Crystal record: BaCa3SbTe2Cl (Immm)

BaCa3SbTe2Cl was built from Ba4SbTe2Cl (I4/mmm) by replacing 75% of the Ba by Ca in an ordered pattern.

Method
The geometry is from HSE06 (our DFT code, 420 eV cutoff) under symmetry constraints. Single-point runs followed with the hybrid HISS+SOC (our DFT code). Values from r2SCAN (our DFT code) follow a separate relaxation.

Computing times, on virtual CPUs of a shared AMD EPYC server
Method | k-points | One run
HSE06 (our DFT code) | 5×5×5 | 53 s on 4 CPUs
r2SCAN (our DFT code) | 5×5×5 | 62 s on 1 CPU
r2SCAN+D4 (VASP) | 5×5×5 | not given
mBEEF (VASP) | 5×5×5 | not given
HISS+SOC (our DFT code) | 3×3×3 | 94 s on 4 CPUs
One run is the wall time to compute the 8-atom cell from scratch, at fixed geometry with those k-points, plus any analysis of its bands, orbitals and charges, which differs between methods.

A machine-learned potential finds that this structure, once disturbed, distorts and gains at least 7 meV per atom. HISS is a doubly range-separated hybrid on PBE, with exact exchange only at middle range.

Structure
data_BaCa3SbTe2Cl
_symmetry_space_group_name_H-M 'Immm'
_symmetry_Int_Tables_number 71
_cell_length_a 6.304
_cell_length_b 6.598
_cell_length_c 13.339
_cell_angle_alpha 90
_cell_angle_beta 90
_cell_angle_gamma 90
loop_
_atom_site_label
_atom_site_fract_x
_atom_site_fract_y
_atom_site_fract_z
Cl1 0 0 0.5
Sb1 0 0 0
Te1 0.5 0 0.2396
Ca1 0.5 0 0
Ba1 0 0.5 0
Ca2 0 0 0.2309

Ba has 2 Cl at 3.15, 2 Sb at 3.30 and 2 Te at 3.47 Å.

Properties
Property | Method and value
Band gap (eV) | HSE06 gives 1.34, r2SCAN gives 0.99, HISS+SOC gives 1.50
Formation energy (eV/atom) | HSE06 gives −1.755, r2SCAN gives −1.849
Volume per atom (Å³) | HSE06 gives 34.68, r2SCAN gives 34.61
Harmonic-mean hole mass (m_e) | r2SCAN gives 0.36

In HSE06 the gap is direct. PBEsol in our DFT code disagrees on the band gap, giving 0.47 eV. AM05 in the program VASP disagrees on the band gap, giving 0.60 eV.

Stability
At 0 K, PBEsol in our DFT code finds it unstable, with imaginary vibration at the zone centre (down to 76i cm⁻¹).